Relaxed structures: Hg2Zn5Te7

One point defect at a time was put into Hg2Zn5Te7: Zn vacancy (site 1 of 3); Te-on-Zn antisite (site 2 of 3); Te interstitial. The perfect cell has 28 atoms. Its lattice was held, and the atoms relaxed.

Hg2Zn5Te7 (I-4m2), relaxed in r2SCAN:
{"group": "I-4m2", "cell": {"a": 4.402, "c": 43.984}, "sites": [["Hg", "4e", 0, 0, 0.2899], ["Te", "2d", 0, 0.5, 0.75], ["Te", "4f", 0, 0.5, 0.034], ["Te", "4f", 0, 0.5, 0.1699], ["Te", "4f", 0, 0.5, 0.6021], ["Zn", "2a", 0, 0, 0], ["Zn", "4e", 0, 0, 0.1363], ["Zn", "4e", 0, 0, 0.4319]]}

A neutral Zn vacancy (site 1 of 3) in Hg2Zn5Te7 (I-4m2), 28-atom cell, relaxed in r2SCAN:
27
Lattice="-4.4021 -4.4021 0 -4.4021 4.4021 0 2.201 -2.201 -21.9921" pbc="T T T"
Zn -2.201 -2.201 -21.905
Zn -2.201 2.201 -21.9
Te -4.4 -2.201 -20.401
Te -0.003 -2.201 -20.401
Zn -4.402 0 -18.841
Zn 0 0 -18.842
Te -2.201 -4.444 -17.372
Te -2.201 0.042 -17.372
Zn -2.201 -2.201 -15.951
Te -4.52 -2.201 -14.668
Te 0.118 -2.201 -14.668
Hg -4.402 0 -12.942
Hg 0 0 -12.941
Te -2.201 -4.368 -11.096
Te -2.201 -0.034 -11.096
Hg -2.201 2.201 -9.378
Hg -2.201 -2.201 -9.27
Te -4.427 -2.201 -7.519
Te -4.377 2.201 -7.519
Zn -4.402 0 -6.01
Zn 0 0 -6.009
Te -6.603 0.003 -4.487
Te -2.201 -0.003 -4.487
Zn -2.201 -2.201 -2.956
Zn -2.201 2.201 -2.962
Te -4.403 -2.202 -1.446
Te -4.401 2.202 -1.446

A neutral Zn vacancy (site 1 of 3) in Hg2Zn5Te7 (I-4m2), 28-atom cell, relaxed in PBEsol:
27
Lattice="-4.37 -4.37 0 -4.37 4.37 0 2.185 -2.185 -21.7648" pbc="T T T"
Zn -2.185 -2.185 -21.659
Zn -2.185 2.185 -21.637
Te -4.359 -2.185 -20.148
Te -0.011 -2.185 -20.148
Zn -4.37 0 -18.601
Zn 0 0 -18.602
Te -2.185 -4.467 -17.125
Te -2.185 0.097 -17.125
Zn -2.185 -2.185 -15.794
Te -4.535 -2.185 -14.572
Te 0.165 -2.185 -14.572
Hg -4.37 0 -12.843
Hg 0 0 -12.842
Te -2.185 -4.328 -11.02
Te -2.185 -0.042 -11.02
Hg -2.185 2.185 -9.322
Hg -2.185 -2.185 -9.196
Te -4.401 -2.185 -7.468
Te -4.339 2.185 -7.468
Zn -4.37 0 -5.963
Zn 0 0 -5.962
Te -6.554 0.004 -4.444
Te -2.186 -0.004 -4.444
Zn -2.185 -2.185 -2.918
Zn -2.185 2.185 -2.926
Te -4.372 -2.189 -1.412
Te -4.368 2.189 -1.412

A neutral Te-on-Zn antisite (site 2 of 3) in Hg2Zn5Te7 (I-4m2), 28-atom cell, relaxed in r2SCAN:
28
Lattice="-4.4021 -4.4021 0 -4.4021 4.4021 0 2.201 -2.201 -21.9921" pbc="T T T"
Te 0.013 -2.067 -20.793
Te -4.393 -2.112 -20.615
Zn -4.407 -4.313 -19.324
Te -0.053 -3.64 -18.341
Te -1.844 0 -17.291
Te -2.664 -4.413 -17.242
Zn -6.572 -2.223 -15.816
Zn -2.298 -2.204 -15.825
Te -0.037 -2.327 -14.413
Te -4.435 -1.954 -14.308
Hg -4.417 -4.368 -12.967
Hg -4.437 0.15 -12.311
Te -2.393 -4.419 -10.931
Te -2.066 -0.011 -10.949
Hg -2.235 -2.208 -9.218
Hg -2.19 2.178 -9.207
Te -4.411 -2.243 -7.466
Te -4.417 2.126 -7.501
Zn -4.415 -0.051 -6.011
Zn -0.002 -0.077 -6.048
Te -6.618 -0.084 -4.558
Te -2.2 -0.075 -4.571
Zn -2.204 -2.274 -3.104
Zn -2.2 2.112 -3.084
Te -4.394 -2.326 -1.632
Te -4.411 2.071 -1.634
Zn -4.526 -0.154 -0.157
Zn -4.254 4.247 -0.165

A neutral Te-on-Zn antisite (site 2 of 3) in Hg2Zn5Te7 (I-4m2), 28-atom cell, relaxed in PBEsol:
28
Lattice="-4.37 -4.37 0 -4.37 4.37 0 2.185 -2.185 -21.7648" pbc="T T T"
Te 0.007 -2.068 -20.579
Te -4.366 -2.025 -20.357
Zn -4.377 -4.27 -19.172
Te -0.052 -3.591 -18.105
Te -2.679 -4.409 -17.082
Te -1.791 -0.025 -17.129
Zn -2.266 -2.213 -15.688
Zn -2.15 2.14 -15.675
Te -0.028 -2.319 -14.28
Te -4.393 -1.956 -14.178
Hg -4.384 -4.349 -12.821
Hg -4.401 0.123 -12.225
Te -2.367 -4.382 -10.825
Te -2.053 -0.009 -10.84
Hg -2.216 -2.189 -9.126
Hg -2.18 2.167 -9.122
Te -4.382 -2.221 -7.393
Te -4.384 2.114 -7.423
Zn -0.004 -0.069 -5.985
Zn -4.386 -0.047 -5.945
Te -6.573 -0.072 -4.5
Te -2.185 -0.072 -4.516
Zn -2.192 -2.247 -3.05
Zn -2.189 2.103 -3.05
Te -4.375 -2.307 -1.596
Te -4.374 2.059 -1.598
Zn -8.587 -0.151 -0.14
Zn -4.509 -0.15 -0.133

A neutral Te interstitial in Hg2Zn5Te7 (I-4m2), 28-atom cell, relaxed in r2SCAN:
{"group": "P2", "cell": {"a": 6.225, "b": 6.225, "c": 22.211, "beta": 98.06}, "sites": [["Hg", "2e", 0.2321, 0.3981, 0.4353], ["Hg", "2e", 0.2835, 0.9956, 0.618], ["Te", "1b", 0, 0.1396, 0.5], ["Te", "2e", 0.0357, 0.7259, 0.6732], ["Te", "2e", 0.1469, 0.2627, 0.8025], ["Te", "2e", 0.2131, 0.7648, 0.9344], ["Te", "2e", 0.2844, 0.2676, 0.0652], ["Te", "2e", 0.3556, 0.772, 0.1948], ["Te", "2e", 0.3796, 0.8146, 0.444], ["Te", "2e", 0.4165, 0.286, 0.3268], ["Zn", "1a", 0, 0.0173, 0], ["Zn", "1c", 0.5, 0.5197, 0], ["Zn", "2e", 0.0698, 0.5151, 0.1322], ["Zn", "2e", 0.143, 0.0165, 0.2632], ["Zn", "2e", 0.3582, 0.5313, 0.7397], ["Zn", "2e", 0.4282, 0.02, 0.8706]]}

A neutral Te interstitial in Hg2Zn5Te7 (I-4m2), 28-atom cell, relaxed in PBEsol:
{"group": "P2", "cell": {"a": 6.18, "b": 6.18, "c": 21.983, "beta": 98.08}, "sites": [["Hg", "2e", 0.2366, 0.3958, 0.4358], ["Hg", "2e", 0.2819, 0.9894, 0.616], ["Te", "1b", 0, 0.1345, 0.5], ["Te", "2e", 0.0276, 0.7226, 0.6716], ["Te", "2e", 0.1452, 0.2632, 0.8015], ["Te", "2e", 0.2119, 0.7651, 0.934], ["Te", "2e", 0.2851, 0.2683, 0.0654], ["Te", "2e", 0.3569, 0.7736, 0.1955], ["Te", "2e", 0.3724, 0.8189, 0.4437], ["Te", "2e", 0.4222, 0.2859, 0.3278], ["Zn", "1a", 0, 0.0182, 0], ["Zn", "1c", 0.5, 0.5213, 0], ["Zn", "2e", 0.0715, 0.5155, 0.1329], ["Zn", "2e", 0.1455, 0.0184, 0.2647], ["Zn", "2e", 0.3556, 0.5338, 0.7387], ["Zn", "2e", 0.4266, 0.0212, 0.8702]]}
